Relaxed structures: Mn2V2O7

Biaxial strain was applied to Mn2V2O7 in the (001) plane. Positive strain is tensile. Indices refer to the conventional cell of the ordered crystal (C2/m). The atoms and the rest of the lattice relaxed, so that the only stress is the imposed one.

Mn2V2O7 (C2/m), spin-polarized, relaxed in HSE06 (our DFT code):
{"group": "C2/m", "cell": {"a": 6.765, "b": 8.718, "c": 4.947, "beta": 104.12}, "sites": [["Mn", "4g", 0, 0.1887, 0], ["O", "2d", 0, 0.5, 0.5], ["O", "4i", 0.0947, 0, 0.2825], ["O", "8j", 0.2312, 0.3405, 0.2116], ["V", "4i", 0.231, 0.5, 0.4033]]}

Mn2V2O7 (C2/m), spin-polarized, relaxed in GAM (VASP):
{"group": "C2/m", "cell": {"a": 7.01, "b": 8.789, "c": 5.033, "beta": 105.93}, "sites": [["Mn", "4g", 0, 0.1883, 0], ["O", "2d", 0, 0.5, 0.5], ["O", "4i", 0.0955, 0, 0.281], ["O", "8j", 0.2246, 0.3402, 0.2106], ["V", "4i", 0.224, 0.5, 0.4037]]}

Mn2V2O7 (C2/m), spin-polarized, relaxed in PBEsol+U (Quantum ESPRESSO):
{"group": "C2/m", "cell": {"a": 6.401, "b": 8.806, "c": 5.023, "beta": 101.82}, "sites": [["Mn", "4g", 0, 0.1878, 0], ["O", "2d", 0, 0.5, 0.5], ["O", "4i", 0.0786, 0, 0.282], ["O", "8j", 0.2299, 0.3365, 0.2064], ["V", "4i", 0.2466, 0.5, 0.3961]]}

Mn2V2O7 (C2/m), spin-polarized, relaxed in r2SCAN+rVV10 (our DFT code):
{"group": "C2/m", "cell": {"a": 6.387, "b": 8.647, "c": 4.987, "beta": 101.99}, "sites": [["Mn", "4g", 0, 0.1881, 0], ["O", "2d", 0, 0.5, 0.5], ["O", "4i", 0.0794, 0, 0.2783], ["O", "8j", 0.2301, 0.3341, 0.206], ["V", "4i", 0.2459, 0.5, 0.3978]]}

Mn2V2O7 (C2/m), spin-polarized, relaxed in MN15 (VASP):
{"group": "C2/m", "cell": {"a": 6.768, "b": 8.642, "c": 4.898, "beta": 103.04}, "sites": [["Mn", "4g", 0, 0.1933, 0], ["O", "2d", 0, 0.5, 0.5], ["O", "4i", 0.096, 0, 0.2793], ["O", "8j", 0.2387, 0.3383, 0.2159], ["V", "4i", 0.2347, 0.5, 0.4069]]}

Mn2V2O7 (C2/m), -0.8% biaxial strain in the (001) plane, spin-polarized, relaxed in HSE06 (our DFT code):
{"group": "C2/m", "cell": {"a": 6.704, "b": 8.655, "c": 4.976, "beta": 103.68}, "sites": [["Mn", "4g", 0, 0.189, 0], ["O", "2d", 0, 0.5, 0.5], ["O", "4i", 0.0935, 0, 0.2831], ["O", "8j", 0.2321, 0.3393, 0.2128], ["V", "4i", 0.2333, 0.5, 0.4039]]}

Mn2V2O7 (C2/m), -0.8% biaxial strain in the (001) plane, spin-polarized, relaxed in PBEsol (our DFT code) (doubtful: it relaxed to a cell whose proportions differ from the given one's by over 8%):
{"group": "C2/m", "cell": {"a": 6.191, "b": 8.563, "c": 5.042, "beta": 101.03}, "sites": [["Mn", "4g", 0, 0.1856, 0], ["O", "2d", 0, 0.5, 0.5], ["O", "4i", 0.0745, 0, 0.2767], ["O", "8j", 0.2264, 0.3309, 0.1994], ["V", "4i", 0.2487, 0, 0.6079]]}

Mn2V2O7 (C2/m), -0.8% biaxial strain in the (001) plane, spin-polarized, relaxed in r2SCAN (our DFT code):
{"group": "C2/m", "cell": {"a": 6.365, "b": 8.629, "c": 5.03, "beta": 101.8}, "sites": [["Mn", "4g", 0, 0.1876, 0], ["O", "2d", 0, 0.5, 0.5], ["O", "4i", 0.0795, 0, 0.28], ["O", "8j", 0.2297, 0.3341, 0.206], ["V", "4i", 0.2466, 0.5, 0.3974]]}

Mn2V2O7 (C2/m), -0.8% biaxial strain in the (001) plane, spin-polarized, relaxed in GAM (VASP):
{"group": "C2/m", "cell": {"a": 6.953, "b": 8.714, "c": 5.058, "beta": 105.42}, "sites": [["Mn", "4g", 0, 0.1888, 0], ["O", "2d", 0, 0.5, 0.5], ["O", "4i", 0.0946, 0, 0.2807], ["O", "8j", 0.2267, 0.339, 0.2124], ["V", "4i", 0.2265, 0.5, 0.4051]]}

Mn2V2O7 (C2/m), -0.8% biaxial strain in the (001) plane, spin-polarized, relaxed in r2SCAN+rVV10 (our DFT code):
{"group": "C2/m", "cell": {"a": 6.332, "b": 8.575, "c": 5.022, "beta": 101.53}, "sites": [["Mn", "4g", 0, 0.188, 0], ["O", "2d", 0, 0.5, 0.5], ["O", "4i", 0.0787, 0, 0.2789], ["O", "8j", 0.2304, 0.3327, 0.2068], ["V", "4i", 0.2481, 0.5, 0.3979]]}

Mn2V2O7 (C2/m), -0.8% biaxial strain in the (001) plane, spin-polarized, relaxed in MN15 (VASP):
{"group": "C2/m", "cell": {"a": 6.714, "b": 8.574, "c": 4.93, "beta": 102.55}, "sites": [["Mn", "4g", 0, 0.1936, 0], ["O", "2d", 0, 0.5, 0.5], ["O", "4i", 0.0949, 0, 0.2798], ["O", "8j", 0.2396, 0.3371, 0.2177], ["V", "4i", 0.237, 0.5, 0.408]]}

Mn2V2O7 (C2/m), -1.6% biaxial strain in the (001) plane, spin-polarized, relaxed in HSE06 (our DFT code):
{"group": "C2/m", "cell": {"a": 6.649, "b": 8.585, "c": 5.005, "beta": 103.16}, "sites": [["Mn", "4g", 0, 0.1894, 0], ["O", "2d", 0, 0.5, 0.5], ["O", "4i", 0.0921, 0, 0.2835], ["O", "8j", 0.2331, 0.3381, 0.214], ["V", "4i", 0.2358, 0.5, 0.4045]]}

Mn2V2O7 (C2/m), -1.6% biaxial strain in the (001) plane, spin-polarized, relaxed in PBEsol (our DFT code) (doubtful: it relaxed to a cell whose proportions differ from the given one's by over 8%):
{"group": "C2/m", "cell": {"a": 6.141, "b": 8.494, "c": 5.075, "beta": 100.62}, "sites": [["Mn", "4g", 0, 0.1854, 0], ["O", "2d", 0, 0.5, 0.5], ["O", "4i", 0.0747, 0, 0.2768], ["O", "8j", 0.2269, 0.3295, 0.1999], ["V", "4i", 0.247, 0, 0.6079]]}

Mn2V2O7 (C2/m), -1.6% biaxial strain in the (001) plane, spin-polarized, relaxed in r2SCAN (our DFT code):
{"group": "C2/m", "cell": {"a": 6.314, "b": 8.56, "c": 5.064, "beta": 101.38}, "sites": [["Mn", "4g", 0, 0.1875, 0], ["O", "2d", 0, 0.5, 0.5], ["O", "4i", 0.0788, 0, 0.2806], ["O", "8j", 0.2299, 0.3329, 0.2065], ["V", "4i", 0.2486, 0.5, 0.3974]]}

Mn2V2O7 (C2/m), -1.6% biaxial strain in the (001) plane, spin-polarized, relaxed in GAM (VASP):
{"group": "C2/m", "cell": {"a": 6.896, "b": 8.644, "c": 5.081, "beta": 104.87}, "sites": [["Mn", "4g", 0, 0.1894, 0], ["O", "2d", 0, 0.5, 0.5], ["O", "4i", 0.0939, 0, 0.2807], ["O", "8j", 0.229, 0.3378, 0.2138], ["V", "4i", 0.2289, 0.5, 0.4063]]}

Mn2V2O7 (C2/m), -1.6% biaxial strain in the (001) plane, spin-polarized, relaxed in r2SCAN+rVV10 (our DFT code):
{"group": "C2/m", "cell": {"a": 6.281, "b": 8.506, "c": 5.056, "beta": 101.12}, "sites": [["Mn", "4g", 0, 0.1879, 0], ["O", "2d", 0, 0.5, 0.5], ["O", "4i", 0.0782, 0, 0.2795], ["O", "8j", 0.2307, 0.3314, 0.2073], ["V", "4i", 0.25, 0.5, 0.3978]]}

Mn2V2O7 (C2/m), -1.6% biaxial strain in the (001) plane, spin-polarized, relaxed in MN15 (VASP):
{"group": "C2/m", "cell": {"a": 6.66, "b": 8.505, "c": 4.964, "beta": 102.1}, "sites": [["Mn", "4g", 0, 0.1941, 0], ["O", "2d", 0, 0.5, 0.5], ["O", "4i", 0.0936, 0, 0.2802], ["O", "8j", 0.2407, 0.3356, 0.2195], ["V", "4i", 0.2395, 0.5, 0.4089]]}

Mn2V2O7 (C2/m), -2.4% biaxial strain in the (001) plane, spin-polarized, relaxed in HSE06 (our DFT code):
{"group": "C2/m", "cell": {"a": 6.595, "b": 8.516, "c": 5.037, "beta": 102.69}, "sites": [["Mn", "4g", 0, 0.1897, 0], ["O", "2d", 0, 0.5, 0.5], ["O", "4i", 0.0909, 0, 0.2841], ["O", "8j", 0.2341, 0.3368, 0.2155], ["V", "4i", 0.2382, 0.5, 0.4053]]}

Mn2V2O7 (C2/m), -2.4% biaxial strain in the (001) plane, spin-polarized, relaxed in PBEsol (our DFT code) (doubtful: it relaxed to a cell whose proportions differ from the given one's by over 8%):
{"group": "C2/m", "cell": {"a": 6.092, "b": 8.425, "c": 5.109, "beta": 100.22}, "sites": [["Mn", "4g", 0, 0.1853, 0], ["O", "2d", 0, 0.5, 0.5], ["O", "4i", 0.0752, 0, 0.2769], ["O", "8j", 0.2275, 0.3281, 0.2005], ["V", "4i", 0.2454, 0, 0.6078]]}

Mn2V2O7 (C2/m), -2.4% biaxial strain in the (001) plane, spin-polarized, relaxed in r2SCAN (our DFT code):
{"group": "C2/m", "cell": {"a": 6.262, "b": 8.49, "c": 5.099, "beta": 100.97}, "sites": [["Mn", "4g", 0, 0.1873, 0], ["O", "2d", 0, 0.5, 0.5], ["O", "4i", 0.0784, 0, 0.2813], ["O", "8j", 0.2301, 0.3316, 0.207], ["V", "4i", 0.2496, 0, 0.6028]]}

Mn2V2O7 (C2/m), -2.4% biaxial strain in the (001) plane, spin-polarized, relaxed in GAM (VASP):
{"group": "C2/m", "cell": {"a": 6.84, "b": 8.574, "c": 5.108, "beta": 104.38}, "sites": [["Mn", "4g", 0, 0.1899, 0], ["O", "2d", 0, 0.5, 0.5], ["O", "4i", 0.0929, 0, 0.2809], ["O", "8j", 0.2306, 0.3365, 0.2152], ["V", "4i", 0.2314, 0.5, 0.4073]]}

Mn2V2O7 (C2/m), -2.4% biaxial strain in the (001) plane, spin-polarized, relaxed in PBEsol+U (Quantum ESPRESSO):
{"group": "C2/m", "cell": {"a": 6.244, "b": 8.592, "c": 5.139, "beta": 100.64}, "sites": [["Mn", "4g", 0, 0.1872, 0], ["O", "2d", 0, 0.5, 0.5], ["O", "4i", 0.0772, 0, 0.2848], ["O", "8j", 0.2304, 0.3328, 0.2084], ["V", "4i", 0.2478, 0, 0.6044]]}

Mn2V2O7 (C2/m), -2.4% biaxial strain in the (001) plane, spin-polarized, relaxed in r2SCAN+rVV10 (our DFT code):
{"group": "C2/m", "cell": {"a": 6.23, "b": 8.437, "c": 5.091, "beta": 100.7}, "sites": [["Mn", "4g", 0, 0.1877, 0], ["O", "2d", 0, 0.5, 0.5], ["O", "4i", 0.078, 0, 0.2802], ["O", "8j", 0.2309, 0.3301, 0.2078], ["V", "4i", 0.2482, 0, 0.6023]]}

Mn2V2O7 (C2/m), -2.4% biaxial strain in the (001) plane, spin-polarized, relaxed in MN15 (VASP):
{"group": "C2/m", "cell": {"a": 6.606, "b": 8.436, "c": 4.999, "beta": 101.64}, "sites": [["Mn", "4g", 0, 0.1945, 0], ["O", "2d", 0, 0.5, 0.5], ["O", "4i", 0.0922, 0, 0.2809], ["O", "8j", 0.2413, 0.3343, 0.221], ["V", "4i", 0.2419, 0.5, 0.4097]]}

Mn2V2O7 (C2/m), -2.4% biaxial strain in the (001) plane, other dimensions held, spin-polarized, relaxed in HSE06 (our DFT code):
{"group": "C2/m", "cell": {"a": 6.596, "b": 8.516, "c": 4.942, "beta": 103.77}, "sites": [["Mn", "4g", 0, 0.1903, 0], ["O", "2d", 0, 0.5, 0.5], ["O", "4i", 0.0887, 0, 0.2804], ["O", "8j", 0.2343, 0.3362, 0.2142], ["V", "4i", 0.2366, 0.5, 0.4042]]}

Mn2V2O7 (C2/m), -2.4% biaxial strain in the (001) plane, other dimensions held, spin-polarized, relaxed in PBEsol (our DFT code) (doubtful: it relaxed to a cell whose proportions differ from the given one's by over 8%):
{"group": "C2/m", "cell": {"a": 6.092, "b": 8.425, "c": 5.004, "beta": 101.18}, "sites": [["Mn", "4g", 0, 0.1856, 0], ["O", "2d", 0, 0.5, 0.5], ["O", "4i", 0.0732, 0, 0.2721], ["O", "8j", 0.2279, 0.3266, 0.202], ["V", "4i", 0.2467, 0, 0.6075]]}

Mn2V2O7 (C2/m), -2.4% biaxial strain in the (001) plane, other dimensions held, spin-polarized, relaxed in r2SCAN (our DFT code):
{"group": "C2/m", "cell": {"a": 6.263, "b": 8.49, "c": 4.988, "beta": 101.92}, "sites": [["Mn", "4g", 0, 0.1878, 0], ["O", "2d", 0, 0.5, 0.5], ["O", "4i", 0.0765, 0, 0.2765], ["O", "8j", 0.2306, 0.3305, 0.2073], ["V", "4i", 0.249, 0.5, 0.3973]]}

Mn2V2O7 (C2/m), -2.4% biaxial strain in the (001) plane, other dimensions held, spin-polarized, relaxed in GAM (VASP):
{"group": "C2/m", "cell": {"a": 6.842, "b": 8.574, "c": 5.029, "beta": 105.61}, "sites": [["Mn", "4g", 0, 0.19, 0], ["O", "2d", 0, 0.5, 0.5], ["O", "4i", 0.0904, 0, 0.2784], ["O", "8j", 0.2299, 0.3362, 0.2134], ["V", "4i", 0.2295, 0.5, 0.4056]]}

Mn2V2O7 (C2/m), -2.4% biaxial strain in the (001) plane, other dimensions held, spin-polarized, relaxed in r2SCAN+rVV10 (our DFT code):
{"group": "C2/m", "cell": {"a": 6.23, "b": 8.437, "c": 4.985, "beta": 101.78}, "sites": [["Mn", "4g", 0, 0.1882, 0], ["O", "2d", 0, 0.5, 0.5], ["O", "4i", 0.076, 0, 0.2754], ["O", "8j", 0.2315, 0.3289, 0.2085], ["V", "4i", 0.2498, 0, 0.6023]]}

Mn2V2O7 (C2/m), -2.4% biaxial strain in the (001) plane, other dimensions held, spin-polarized, relaxed in MN15 (VASP):
{"group": "C2/m", "cell": {"a": 6.606, "b": 8.436, "c": 4.888, "beta": 102.81}, "sites": [["Mn", "4g", 0, 0.1962, 0], ["O", "2d", 0, 0.5, 0.5], ["O", "4i", 0.0903, 0, 0.2761], ["O", "8j", 0.243, 0.3334, 0.221], ["V", "4i", 0.2404, 0.5, 0.409]]}
